ScAl4As5 (I-4)

ScAl4As5 was built from GaAl4As5 (I-4; itself made from AlAs by substitution) by replacing Ga by Sc.

How was it computed?
The geometry is from r2SCAN (our DFT code, 500 eV cutoff) under symmetry constraints. Single-point runs followed with the hybrid HSE06 (our DFT code). Values from PBEsol (our DFT code) follow a separate relaxation.

Computing times, on virtual CPUs of a shared AMD EPYC server
Method | k-points | One run
r2SCAN (our DFT code) | 6×6×6 | 81 s on 1 CPU
PBEsol (our DFT code) | 6×6×6 | 56 s on 1 CPU
revTPSS (VASP) | 6×6×6 | not given
TASK (VASP) | 6×6×6 | not given
DD-RSH-CAM (VASP) | 3×3×3 | not given
HSE06 (our DFT code) | 3×3×3 | 55 s on 1 CPU
One run is the wall time to compute the 10-atom cell from scratch, at fixed geometry with those k-points, plus any analysis of its bands, orbitals and charges, which differs between methods. One run of DD-RSH-CAM (VASP) leaves out the run for its permittivity.

Where are the atoms?
{"space_group": "I-4 (No. 82)", "abc_angstrom": [9.103, 9.103, 5.784], "angles": [90, 90, 90], "sites": [["Al", "8g", 0.304, 0.3999, 0.2516], ["Sc", "2d", 0.5, 0, 0.25], ["As", "2b", 0, 0, 0.5], ["As", "8g", 0.1054, 0.2916, 0.0166]]}

Sc has 4 As at 2.63 Å; Al has 4 As at 2.46 to 2.48 Å.

What is known of its stability?
At 0 K, r2SCAN finds no imaginary vibration at the zone centre.

What does the calculation predict?
Band gap (eV): r2SCAN gives 1.98, HSE06 gives 2.31, PBEsol gives 1.58
Formation energy (eV/atom): r2SCAN gives −0.693, PBEsol gives −0.480
Volume per atom (Å³): r2SCAN gives 23.97, PBEsol gives 23.82
Mean static permittivity: r2SCAN gives 10.9, PBEsol gives 12.3
Bulk modulus (GPa): PBEsol gives 68
Harmonic-mean electron mass (m_e): r2SCAN gives 0.602, PBEsol gives 0.579

In r2SCAN the gap is indirect; the valence edge is mainly As p. The tight-binding model GFN1-xTB disagrees on the volume per atom, giving 20.84 Å³.